Relaxed structures: MoO3

The amount of P in a sheet of MoO3 was varied, by putting it in place of one O atom (site 1 of 3) in cells of 32, 16 and 8 atoms. In each cell the atoms and the in-plane lattice relaxed.

P substituting for O (site 1 of 3) in a sheet of MoO3, 4.17% P, spin-polarized, relaxed in PBEsol (GPAW):
32
Lattice="0 -7.7754 0 7.3347 3.8877 0 0 0 19.2678" pbc="T T F"
P 0.917 -0.051 6.063
O 0.917 -3.733 6.506
O 4.652 -3.754 6.551
O 4.516 0.133 6.551
O 0.917 -5.758 8.243
Mo 0.917 -3.577 8.169
Mo 4.601 -3.585 8.21
Mo 4.567 0.302 8.21
O 0.917 -1.83 8.337
Mo 0.917 0.285 8.254
O 4.592 -1.852 8.42
O 4.576 2.036 8.42
O 2.737 -3.869 8.708
O 6.431 0.019 8.708
O 6.392 -3.897 8.785
O 2.776 -0.009 8.785
O 0.917 -3.877 10.521
O 4.566 -3.882 10.587
O 0.917 -0.017 10.613
O 4.602 0.006 10.587
O 2.736 -5.909 10.875
O 2.753 -2.021 10.913
O 6.432 -2.021 10.875
O 6.415 1.866 10.913
Mo 2.739 -4.179 11.1
Mo 6.406 -4.177 11.115
Mo 2.762 -0.289 11.115
Mo 6.429 -0.291 11.1
O 2.705 -4.03 12.756
O 6.384 -3.993 12.77
O 2.784 -0.106 12.77
O 6.463 -0.143 12.756

P substituting for O (site 1 of 3) in a sheet of MoO3, 8.33% P, spin-polarized, relaxed in PBEsol (GPAW):
16
Lattice="-3.6681 3.9004 0 -3.6681 -3.9004 0 0 0 19.2678" pbc="T T F"
P -6.419 -0.016 6.067
O -2.751 0.143 6.556
Mo -2.751 0.34 8.22
O -2.751 -1.878 8.277
Mo -6.419 0.294 8.263
O -2.751 2.096 8.356
O -4.539 0.016 8.783
O -0.964 0.016 8.783
O -6.419 -0.034 10.602
O -2.751 0.027 10.594
O -4.553 -2.029 10.916
O -4.617 1.871 10.916
Mo -4.577 -0.299 11.125
Mo -0.925 -0.299 11.125
O -4.574 -0.124 12.78
O -0.928 -0.124 12.78

P substituting for O (site 1 of 3) in a sheet of MoO3, 16.7% P, relaxed in PBEsol (GPAW):
8
Lattice="3.4828 0 0 0 3.7927 0 0 0 19.2678" pbc="T T F"
P 0.871 0.026 5.738
Mo 0.871 0.053 8.027
O 0.871 1.926 8.104
O 2.612 0.011 8.729
O 0.871 0.107 10.78
O 2.612 1.893 11.157
Mo 2.612 3.627 11.438
O 2.612 3.734 13.098
